VTi2SiC4 (P3m1)

VTi2SiC4 was derived from WTi2SiC4 (P3m1; itself made from SiC by substitution) by replacing W by V.

VASP relaxed the cell in r2SCAN, with PBE PAW potentials (C, Si, Ti_sv, V_sv), a 520 eV cutoff, Gaussian smearing of 0.1 eV. That geometry also served for the hybrid HSE06 (VASP). A copy was also relaxed with PBEsol (GPAW).

Computing times, on virtual CPUs of a shared Intel Xeon server
Method | k-points | One run
r2SCAN (VASP) | 13×13×3 | not given
PBEsol (GPAW) | 13×13×3 | 2.8 min on 2 CPUs
MS1 (VASP) | 13×13×3 | not given
SCAN (VASP) | 13×13×3 | not given
HSE06 (VASP) | 14×14×4 | not given
RPA@r2SCAN (VASP) | n/a | not given
PBEsol+DMFT (w2dynamics) | 16×16×4 | not given
One run is the wall time to compute the 8-atom cell from scratch, at fixed geometry with those k-points, plus any analysis of its bands, orbitals and charges, which differs between methods. HSE06 (VASP) takes its exact exchange from every second k-point along each axis. The RPA's time for a cell covers about twenty starts of its program, on the primitive cell and several k-meshes, which count as one run. DMFT's k-points and times are for primitive cells, which can have fewer atoms, and one run covers its bands and all the iterations of its loop.

The formation energy's elemental references include diamond-cubic C. HSE06 tends to make a metal's bands too wide and its moments too large, so a GGA is often nearer to measurement. The density of states is a broadened average over interpolated bands, and can be 20% or more from the value at the Fermi level itself.

Method | Formation energy (eV/atom) | Volume per atom (Å³) | Density of states at E_F (states/eV per atom)
r2SCAN | −0.219 | 11.96 | 0.41
HSE06 | n/a | n/a | 0.24
PBEsol | −0.024 | 11.79 | 0.45

It has no band gap in r2SCAN, and the states at the Fermi level are mainly V d and Ti d. It has none in HSE06 either. Dynamical mean-field theory (PBEsol+DMFT in w2dynamics; U = 3.7 eV and J = 0.57 eV on Ti d; U = 4.9 eV and J = 0.64 eV on V d) describes the paramagnet at 600 K. Such results depend on U and J. The paramagnet is a Fermi liquid. It has a mass enhancement of 1.2 and no large unscreened d moment.

At 0 K, the machine-learned potential PET-OMat-S finds no imaginary vibration in a supercell of 32 atoms. The RPA's numerical error is about 5 meV per atom in a crystal with a clear gap and 15 in one without, or at times three times that, so it doesn't resolve smaller differences. In RPA@r2SCAN (VASP), at the r2SCAN geometry, this crystal's formation energy from the elements is −0.042 eV/atom.

data_VTi2SiC4
_symmetry_space_group_name_H-M 'P3m1'
_symmetry_Int_Tables_number 156
_cell_length_a 3.24
_cell_length_b 3.24
_cell_length_c 10.524
_cell_angle_alpha 90
_cell_angle_beta 90
_cell_angle_gamma 120
loop_
_atom_site_label
_atom_site_fract_x
_atom_site_fract_y
_atom_site_fract_z
C1 0 0 0.7646
C2 0.6667 0.3333 0.2358
C3 0.3333 0.6667 0.5
C4 0.3333 0.6667 0.9941
Si1 0 0 0.9415
Ti1 0.6667 0.3333 0.4348
Ti2 0.3333 0.6667 0.6957
V1 0.3333 0.6667 0.1855